Magnetic moments of SrFeNbO5 (C2/c)

The starting structure is that of CaAlTaO5 (C2/c), with Al replaced by Fe, Ca replaced by Sr, and Ta replaced by Nb.

Method
VASP relaxed the atoms and the lattice in PBE+U, with PBE PAW potentials (O, Fe_pv, Sr_sv, Nb_pv), a 520 eV cutoff, Gaussian smearing of 0.05 eV, U = 5.3 eV on Fe d and 4×4×3 k-points along the computed cell's own vectors. r2SCAN was run once at that geometry, with no U, from the same starting spins. The spins are collinear and spin–orbit coupling is left out, so no moment has an orbital part. An atom's moment is the part within a sphere round it, so the atoms' moments needn't add up to the cell's. In a test, such moments on V to Ni lay typically 0.2 to 0.4 μB from measured ordered moments. In a test, a search of spin orders like the one below ended with antiparallel spins for three in four known antiferromagnets, and with parallel ones for seven in eight ferromagnets.

Computing times, on virtual CPUs of a shared server
Method | k-points | Work | Runs | Total CPU time
PBE+U (VASP) | 4×4×3 | 1 cell of 16 atoms, relaxed | 5 | 46 min
r2SCAN (VASP) | 4×4×3 | 1 cell of 16 atoms, fixed geometry | 1 | 35 min
A total includes any relaxation, mostly from another method's geometry, and further runs for band edges, spin states, other properties or references, whose cells and meshes can differ.

The PBE+U formation energy is against the pure elements, each relaxed by the same method but with no U on Fe. It includes the fitted corrections of Wang et al. (2021) that the Materials Project uses: −0.687 eV for each O and −2.256 eV for each Fe. In a test on known compounds, such values lay typically 0.05 eV per atom from measured enthalpies, and over 0.18 in one case of ten. It doesn't show whether the crystal is stable against other compounds.

Structure
The crystal is monoclinic (C2/c). Its 16-atom cell in fractional coordinates:
a, b, c = 5.894, 5.894, 7.66 Å; α, β, γ = 104.6°, 104.6°, 105.93°
O 0.0592 0.9408 0.25
O 0.9408 0.0592 0.75
O 0.1072 0.7042 0.9037
O 0.2958 0.8928 0.5963
O 0.8928 0.2958 0.0963
O 0.7042 0.1072 0.4037
O 0.3553 0.2426 0.092
O 0.7574 0.6447 0.408
O 0.6447 0.7574 0.908
O 0.2426 0.3553 0.592
Fe 0.6861 0.3139 0.25
Fe 0.3139 0.6861 0.75
Sr 0.3267 0.6733 0.25
Sr 0.6733 0.3267 0.75
Nb 0 0 0.5
Nb 0 0 0

Spin moments in μB, in the same order of atoms:
PBE+U: −0.01 0.01 −0.10 −0.10 0.10 0.10 0.12 0.12 −0.12 −0.12 4.20 −4.20 0.00 0.00 0.00 0.00
r2SCAN: −0.02 0.02 −0.14 −0.14 0.14 0.14 0.16 0.16 −0.16 −0.16 3.99 −3.99 0.00 0.00 0.00 0.00

Results
Property | Method and value
Net spin moment of the 16-atom cell | PBE+U gives 0.00 μB, r2SCAN gives 0.00 μB
Formation energy | PBE+U gives −2.775 eV/atom
Volume | PBE+U gives 14.52 Å³ per atom

In PBE+U the state given has antiparallel spins that cancel, and a gap at the computed k-points. Its spins started with sizes of 5 μB on Fe. The crystal was first relaxed from a start with parallel spins, and one other pattern of signs was then tried at that geometry. That lay 14 meV per atom of Fe below the first state, so it was relaxed in its turn and is the one given. The first had parallel spins, with a net moment of 10.00 μB for this cell. An order that wasn't tried may lie lower. The relaxation kept the symmetry of the atoms and their starting spins. Any distortions of under 0.02 Å were then averaged out.